Relaxed structures: MgIn7La4Pt2Li2

Biaxial strain was applied to MgIn7La4Pt2Li2 in the (001) plane. Positive strain is tensile. Indices refer to the conventional cell of the ordered crystal (P1). The atoms and the rest of the lattice relaxed, so that the only stress is the imposed one.

MgIn7La4Pt2Li2 (P1), -0.5% biaxial strain in the (001) plane, relaxed in r2SCAN:
16
Lattice="5.9306 0.0177 -0.0298 2.2046 4.3941 -7.5564 -1.7753 8.6092 -0.0265" pbc="T T T"
La 7.984 4.398 -7.509
Mg 3.426 11.175 -7.193
In 6.522 9.867 -6.651
La 3.659 7.92 -6.196
In 5.15 5.022 -5.688
Li 0.784 7.285 -5.127
Pt 4.889 11.376 -4.816
In 2.435 5.067 -4.273
La 2.1 10.75 -3.774
In 5.171 8.889 -3.404
In 2.397 7.584 -2.69
La 5.487 5.702 -2.511
In 1.024 2.811 -1.861
Li 2.667 4.993 -1.447
Pt 2.61 0.597 -0.96
In 4.271 2.89 -0.507

MgIn7La4Pt2Li2 (P1), -0.5% biaxial strain in the (001) plane, relaxed in PBEsol:
16
Lattice="5.8373 -0.0004 -0.0123 2.1348 4.3436 -7.4759 -1.7734 8.5274 -0.0322" pbc="T T T"
La 7.814 4.334 -7.417
Mg 3.293 11.032 -7.111
In 6.375 9.756 -6.562
La 3.561 7.821 -6.133
In 5.034 4.957 -5.609
Li 0.74 7.216 -5.074
Pt 4.774 11.246 -4.753
In 2.368 5.003 -4.231
La 2.015 10.627 -3.721
In 5.04 8.77 -3.364
In 2.346 7.5 -2.666
La 5.385 5.634 -2.467
In 0.993 2.787 -1.844
Li 2.611 4.949 -1.418
Pt 2.569 0.588 -0.95
In 4.199 2.853 -0.487

MgIn7La4Pt2Li2 (P1), -1% biaxial strain in the (001) plane, relaxed in r2SCAN:
16
Lattice="5.9008 0.0176 -0.0386 2.2054 4.3907 -7.6035 -1.7663 8.566 -0.045" pbc="T T T"
La 7.954 4.394 -7.562
Mg 3.415 11.129 -7.254
In 6.506 9.836 -6.721
La 3.653 7.903 -6.251
In 5.136 5.011 -5.728
Li 0.79 7.272 -5.169
Pt 4.871 11.317 -4.867
In 2.426 5.054 -4.315
La 2.091 10.702 -3.822
In 5.144 8.846 -3.438
In 2.391 7.556 -2.726
La 5.466 5.681 -2.549
In 1.026 2.801 -1.872
Li 2.659 4.981 -1.474
Pt 2.598 0.589 -0.958
In 4.248 2.878 -0.534

MgIn7La4Pt2Li2 (P1), -1% biaxial strain in the (001) plane, relaxed in PBEsol:
16
Lattice="5.808 -0.0004 -0.0233 2.1383 4.3416 -7.5249 -1.7645 8.4846 -0.0512" pbc="T T T"
La 7.788 4.331 -7.474
Mg 3.287 10.987 -7.175
In 6.359 9.727 -6.635
La 3.557 7.804 -6.191
In 5.023 4.946 -5.652
Li 0.748 7.203 -5.119
Pt 4.758 11.19 -4.805
In 2.361 4.992 -4.275
La 2.009 10.582 -3.771
In 5.017 8.727 -3.403
In 2.339 7.474 -2.704
La 5.364 5.612 -2.507
In 0.996 2.778 -1.855
Li 2.603 4.937 -1.447
Pt 2.557 0.579 -0.949
In 4.176 2.843 -0.515

MgIn7La4Pt2Li2 (P1), -1.5% biaxial strain in the (001) plane, relaxed in r2SCAN (doubtful):
16
Lattice="5.871 0.0175 -0.0479 2.2071 4.3881 -7.6525 -1.7573 8.5227 -0.0638" pbc="T T T"
La 7.925 4.39 -7.618
Mg 3.405 11.083 -7.317
In 6.489 9.805 -6.793
La 3.648 7.885 -6.308
In 5.124 5 -5.769
Li 0.797 7.259 -5.212
Pt 4.854 11.259 -4.92
In 2.416 5.042 -4.359
La 2.083 10.656 -3.873
In 5.118 8.803 -3.475
In 2.384 7.53 -2.763
La 5.444 5.658 -2.586
In 1.03 2.792 -1.882
Li 2.652 4.97 -1.501
Pt 2.587 0.58 -0.956
In 4.224 2.867 -0.562

MgIn7La4Pt2Li2 (P1), -1.5% biaxial strain in the (001) plane, relaxed in PBEsol:
16
Lattice="5.7786 -0.0004 -0.0348 2.1425 4.3408 -7.5762 -1.7556 8.4418 -0.0712" pbc="T T T"
La 7.762 4.329 -7.534
Mg 3.281 10.944 -7.243
In 6.343 9.698 -6.711
La 3.553 7.788 -6.251
In 5.012 4.936 -5.697
Li 0.756 7.191 -5.165
Pt 4.742 11.133 -4.861
In 2.353 4.983 -4.321
La 2.004 10.539 -3.824
In 4.995 8.686 -3.444
In 2.332 7.449 -2.744
La 5.343 5.59 -2.548
In 1 2.768 -1.867
Li 2.596 4.928 -1.477
Pt 2.546 0.569 -0.948
In 4.153 2.832 -0.546

MgIn7La4Pt2Li2 (P1), -1.5% biaxial strain in the (001) plane, other dimensions held, relaxed in r2SCAN:
16
Lattice="5.871 0.0175 -0.0211 2.1717 4.3328 -7.511 -1.7575 8.5226 -0.009" pbc="T T T"
La 7.891 4.335 -7.455
Mg 3.379 11.038 -7.136
In 6.457 9.749 -6.592
La 3.605 7.834 -6.146
In 5.09 4.964 -5.64
Li 0.767 7.205 -5.086
Pt 4.839 11.247 -4.767
In 2.402 5.01 -4.244
La 2.07 10.63 -3.728
In 5.109 8.785 -3.363
In 2.377 7.495 -2.661
La 5.424 5.642 -2.471
In 1.014 2.784 -1.844
Li 2.638 4.945 -1.423
Pt 2.588 0.586 -0.954
In 4.226 2.863 -0.493

MgIn7La4Pt2Li2 (P1), -1.5% biaxial strain in the (001) plane, other dimensions held, relaxed in PBEsol:
16
Lattice="5.7786 -0.0004 -0.0017 2.1 4.2811 -7.4286 -1.7556 8.4417 -0.0132" pbc="T T T"
La 7.721 4.269 -7.358
Mg 3.246 10.896 -7.051
In 6.308 9.636 -6.497
La 3.506 7.734 -6.078
In 4.973 4.897 -5.559
Li 0.721 7.134 -5.031
Pt 4.722 11.12 -4.7
In 2.335 4.948 -4.198
La 1.988 10.51 -3.673
In 4.982 8.667 -3.32
In 2.324 7.412 -2.633
La 5.322 5.572 -2.424
In 0.982 2.759 -1.825
Li 2.581 4.9 -1.392
Pt 2.546 0.576 -0.943
In 4.154 2.827 -0.471
